Crystal record: Am2O2BrCl (P21/m)

This crystal was derived from AmOCl (P4/nmm) by making a 2 + 2 superlattice of Cl and Br (100) planes.

VASP relaxed the cell in PBEsol, with PBE PAW potentials (O, Cl, Br, Am), a 520 eV cutoff, Gaussian smearing of 0.1 eV. That geometry also served for PBEsol+U+SOC (VASP; U = 4 eV on Am f).

Computing times, on virtual CPUs of a shared Intel Xeon server
Method | k-points | One run
PBEsol (VASP) | 8×5×4 | 4.1 min on 12 CPUs
PBEsol+U+SOC (VASP) | 8×5×4 | 19 min on 16 CPUs
r2SCAN (VASP) | 8×5×4 | 7.4 min on 16 CPUs
TM (VASP) | 8×5×4 | 49 min on 16 CPUs
HSE06 (VASP) | 5×3×2 | 43 min on 16 CPUs
One run is the wall time to compute the 12-atom cell from scratch, at fixed geometry with those k-points, plus any analysis of its bands, orbitals and charges, which differs between methods.

The formation energy's elemental references include fcc Am and the Br2 molecule. Spin-orbit coupling leaves real trivalent Am with no net moment, so Am's spin moment doesn't compare with a measured moment. A false metallic state tends to favour parallel spins. Real UO2, for one, is an antiferromagnet, and NpO2 and PuO2 have no ordered moment. Spin-orbit coupling is strong in a 5f shell, and a method leaves it out unless its name or settings say otherwise. Spin-orbit coupling splits 5f bands by about 1 eV, so the gaps, masses and densities of states of a method without it are rough. PBEsol: Without a Hubbard U, the 5f levels lie too near the Fermi level, and PBEsol's volumes for magnetic 5f compounds are typically 4 to 5% below the measured ones. PBEsol+U+SOC: A partly filled 5f shell can settle in one of several states, which need not be the lowest, nor the same in every cell. The spins were started parallel, and another order may lie lower.

data_Am2O2BrCl
_symmetry_space_group_name_H-M 'P21/m'
_symmetry_Int_Tables_number 11
_cell_length_a 6.974
_cell_length_b 3.945
_cell_length_c 7.903
_cell_angle_alpha 90
_cell_angle_beta 90.26
_cell_angle_gamma 90
loop_
_atom_site_label
_atom_site_fract_x
_atom_site_fract_y
_atom_site_fract_z
O1 0.9996 0.25 0.1246
O2 0.0007 0.25 0.6257
Br1 0.6262 0.25 0.3684
Cl1 0.359 0.75 0.1185
Am1 0.1652 0.25 0.3732
Am2 0.1707 0.25 0.8793

Band gap (eV): PBEsol+U+SOC gives 2.21
Formation energy (eV/atom): PBEsol gives −2.733
Spin moment per atom (μB): PBEsol gives 2.00, PBEsol+U+SOC gives 1.86
Volume per atom (Å³): PBEsol gives 18.12

r2SCAN in the program VASP disagrees on the volume per atom, giving 19.49 Å³.